Relaxed structures: Sr2CuTeO6

Biaxial strain was applied to Sr2CuTeO6 in the (001) plane. Positive strain is tensile. The atoms and the rest of the lattice relaxed, so that the only stress is the imposed one.

Sr2CuTeO6 (I4/m), spin-polarized, relaxed in r2SCAN (VASP):
{"group": "I4/m", "cell": {"a": 5.424, "c": 8.547}, "sites": [["Cu", "2a", 0, 0, 0], ["O", "4e", 0, 0, 0.2758], ["O", "8h", 0.1966, 0.7023, 0.5], ["Sr", "4d", 0, 0.5, 0.25], ["Te", "2b", 0, 0, 0.5]]}

Sr2CuTeO6 (I4/m), +0.8% biaxial strain in the (001) plane, spin-polarized, relaxed in r2SCAN (VASP):
{"group": "I4/m", "cell": {"a": 5.467, "c": 8.461}, "sites": [["Cu", "2a", 0, 0, 0], ["O", "4e", 0, 0, 0.2739], ["O", "8h", 0.1987, 0.7057, 0.5], ["Sr", "4d", 0, 0.5, 0.25], ["Te", "2b", 0, 0, 0.5]]}

Sr2CuTeO6 (I4/m), +0.8% biaxial strain in the (001) plane, spin-polarized, relaxed in PBEsol (VASP):
{"group": "I4/m", "cell": {"a": 5.453, "c": 8.456}, "sites": [["Cu", "2a", 0, 0, 0], ["O", "4e", 0, 0, 0.2715], ["O", "8h", 0.1958, 0.6988, 0.5], ["Sr", "4d", 0, 0.5, 0.25], ["Te", "2b", 0, 0, 0.5]]}

Sr2CuTeO6 (I4/m), +1.6% biaxial strain in the (001) plane, spin-polarized, relaxed in r2SCAN (VASP):
{"group": "I4/m", "cell": {"a": 5.51, "c": 8.378}, "sites": [["Cu", "2a", 0, 0, 0], ["O", "4e", 0, 0, 0.272], ["O", "8h", 0.2009, 0.7093, 0.5], ["Sr", "4d", 0, 0.5, 0.25], ["Te", "2b", 0, 0, 0.5]]}

Sr2CuTeO6 (I4/m), +1.6% biaxial strain in the (001) plane, spin-polarized, relaxed in PBEsol (VASP):
{"group": "I4/m", "cell": {"a": 5.496, "c": 8.352}, "sites": [["Cu", "2a", 0, 0, 0], ["O", "4e", 0, 0, 0.2688], ["O", "8h", 0.1982, 0.7027, 0.5], ["Sr", "4d", 0, 0.5, 0.25], ["Te", "2b", 0, 0, 0.5]]}

Sr2CuTeO6 (I4/m), +2.4% biaxial strain in the (001) plane, spin-polarized, relaxed in r2SCAN (VASP):
{"group": "I4/m", "cell": {"a": 5.554, "c": 8.292}, "sites": [["Cu", "2a", 0, 0, 0], ["O", "4e", 0, 0, 0.2699], ["O", "8h", 0.2029, 0.713, 0.5], ["Sr", "4d", 0, 0.5, 0.25], ["Te", "2b", 0, 0, 0.5]]}

Sr2CuTeO6 (I4/m), +2.4% biaxial strain in the (001) plane, spin-polarized, relaxed in PBEsol (VASP):
{"group": "I4/m", "cell": {"a": 5.54, "c": 8.195}, "sites": [["Cu", "2a", 0, 0, 0], ["O", "4e", 0, 0, 0.2639], ["O", "8h", 0.2018, 0.7091, 0.5], ["Sr", "4d", 0, 0.5, 0.25], ["Te", "2b", 0, 0, 0.5]]}

Sr2CuTeO6 (I4/m), +2.4% biaxial strain in the (001) plane, other dimensions held, spin-polarized, relaxed in r2SCAN (VASP):
{"group": "I4/m", "cell": {"a": 5.554, "c": 8.548}, "sites": [["Cu", "2a", 0, 0, 0], ["O", "4e", 0, 0, 0.2756], ["O", "8h", 0.1992, 0.7085, 0.5], ["Sr", "4d", 0, 0.5, 0.25], ["Te", "2b", 0, 0, 0.5]]}

Sr2CuTeO6 (I4/m), +2.4% biaxial strain in the (001) plane, other dimensions held, spin-polarized, relaxed in PBEsol (VASP):
{"group": "I4/m", "cell": {"a": 5.54, "c": 8.553}, "sites": [["Cu", "2a", 0, 0, 0], ["O", "4e", 0, 0, 0.2734], ["O", "8h", 0.196, 0.7012, 0.5], ["Sr", "4d", 0, 0.5, 0.25], ["Te", "2b", 0, 0, 0.5]]}
